Orthorhombic MoPtNi2 from first principles

MoPtNi2 was built from MoRuNi2 (Pmm2) by replacing Ru by Pt.

How was it computed?
Our DFT code relaxed the cell in r2SCAN, with our DFT code's soft PAW datasets, plane waves to 500 eV, Gaussian smearing of 0.1 eV. A copy was also relaxed with PBEsol (our DFT code).

Computing times, on virtual CPUs of a shared AMD EPYC server
Method | k-points | One run
r2SCAN (our DFT code) | 14×9×8 | 86 s on 1 CPU
PBEsol (our DFT code) | 14×9×8 | 56 s on 1 CPU
mTASK (VASP) | 14×9×8 | not given
revTPSS (VASP) | 14×9×8 | not given
HSE06 (our DFT code) | 11×7×7 | 1.8 min on 4 CPUs
One run is the wall time to compute the 4-atom cell from scratch, at fixed geometry with those k-points, plus any analysis of its bands, orbitals and charges, which differs between methods.

The properties listed below are for a state with no moment on Ni. The plasma energy is the unscreened one, from the bands' slopes on the Fermi surface, which was sampled on a fine grid of its own, and not on the k-mesh. It is not the plasmon's energy, which is shifted by transitions between bands. Among metals that have been measured, Drude fits to optical data mostly come within 10% of such values for simple and noble metals. They are up to about 40% lower for transition metals and their compounds, and lower still for strongly correlated ones. The mean over directions is a root mean square. Spin-orbit coupling can matter with Pt: in tests on metals with 5d elements, it lowered the plasma energy by 5% typically and 17% at most. The resistivity is only the part that phonons cause in a perfect, ordered crystal, by the Boltzmann equation with harmonic phonons and no thermal expansion. In tests, half of 74 compounds measured 1.1 to 2 times r2SCAN's value, or 1.2 to 2.1 times PBEsol's, in part from their defects. A quarter measured more, carbides often several times as much, and a few about a third less than was computed. Spin-orbit coupling is left out, and can matter with Pt: in tests with Ta, W, Re, Ir and Pt, leaving it out put the resistivity 4 to 36% low. With a mean free path under about 3 nm a real metal's resistivity begins to saturate. That is left out, and may be why PBEsol puts titanium's and vanadium's about 25% high. Vanadium's is 60% high in r2SCAN, which makes its coupling too strong. The mean over directions is the inverse of the mean conductivity, and is near a polycrystal's value.

Where are the atoms?
data_MoPtNi2
_symmetry_space_group_name_H-M 'Pmm2'
_symmetry_Int_Tables_number 25
_cell_length_a 2.693
_cell_length_b 4.256
_cell_length_c 4.492
_cell_angle_alpha 90
_cell_angle_beta 90
_cell_angle_gamma 90
loop_
_atom_site_label
_atom_site_fract_x
_atom_site_fract_y
_atom_site_fract_z
Ni1 0.5 0 0.4877
Ni2 0.5 0.5 0.1783
Mo1 0 0 0.0099
Pt1 0 0.5 0.6679

What does the calculation predict?
Method | Formation energy (eV/atom) | Volume per atom (Å³) | Resistivity from phonons at 300 K (mean over directions), in μΩ cm | Drude plasma energy (mean over directions), in eV
r2SCAN | −0.050 | 12.87 | n/a | 4.60
PBEsol | −0.101 | 12.71 | 29.4 | 4.50

It has no band gap in r2SCAN, and the states at the Fermi level are mainly Ni d and Mo d. It has none in HSE06 either.

What is known of its stability?
At 0 K, r2SCAN finds an imaginary vibration in a supercell of 864 atoms, which may only come from too few k-points, though PBEsol finds no imaginary vibration in a supercell of 180 atoms.